Relaxed structures from a DFT study of SiGe (F-43m) with Ga on 3.12% of the Ge sites (7.3×10²⁰ cm⁻³); ordered alloy, periodic array of neutral dopants, at the undoped r2SCAN lattice

They can include metastable forms, forms that only their symmetry keeps from distorting, and reference structures, such as a clean host or a free molecule. Many lattices were held, and may come from another functional.

A doped cell (1 Ga, 31 Ge and 32 Si atoms), relaxed in r2SCAN on the undoped crystal's lattice:
64
Lattice="11.0936 0 0 0 11.0936 0 0 0 11.0936" pbc="T T T"
Ga 0.006 0.002 0.005
Ge 5.549 0.001 0.002
Ge 2.774 2.773 0.014
Ge 0.002 5.548 0.001
Ge 5.549 5.548 0.002
Ge 8.325 8.324 0.015
Si 1.38 1.379 1.379
Si 6.943 1.387 1.387
Si 4.165 4.164 1.385
Si 9.71 4.155 1.387
Si 1.388 6.942 1.387
Si 6.934 6.933 1.385
Si 4.155 9.709 1.387
Si 9.72 9.719 1.378
Ge 2.774 0.014 2.773
Ge 0.015 2.773 2.773
Ge 5.548 2.773 2.773
Ge 2.773 5.548 2.773
Ge 8.324 5.548 2.773
Ge 5.549 8.324 2.773
Ge 11.083 8.324 2.773
Ge 8.325 11.082 2.773
Si 4.165 1.385 4.164
Si 9.71 1.387 4.155
Si 1.385 4.164 4.164
Si 6.937 4.16 4.16
Si 4.161 6.936 4.16
Si 9.713 6.933 4.164
Si 1.388 9.71 4.155
Si 6.933 9.712 4.164
Ge 0.002 0.001 5.549
Ge 5.549 0.001 5.549
Ge 2.773 2.773 5.548
Ge 8.324 2.773 5.549
Ge 0.002 5.548 5.549
Ge 5.549 5.548 5.549
Ge 2.773 8.324 5.549
Ge 8.324 8.324 5.548
Si 1.388 1.387 6.942
Si 6.934 1.385 6.933
Si 4.161 4.16 6.937
Si 9.713 4.164 6.933
Si 1.385 6.933 6.933
Si 6.937 6.937 6.937
Si 4.165 9.712 6.933
Si 9.71 9.71 6.942
Ge 8.325 0.015 8.325
Ge 5.549 2.773 8.324
Ge 11.083 2.772 8.324
Ge 2.773 5.548 8.324
Ge 8.324 5.548 8.324
Ge 0.015 8.324 8.324
Ge 5.549 8.324 8.324
Ge 2.773 11.082 8.324
Si 4.155 1.387 9.71
Si 9.721 1.376 9.721
Si 1.388 4.155 9.71
Si 6.934 4.164 9.712
Si 4.165 6.932 9.712
Si 9.71 6.942 9.71
Si 1.379 9.719 9.72
Si 6.943 9.71 9.71
Ge 8.325 2.772 11.082
Ge 2.773 8.324 11.082
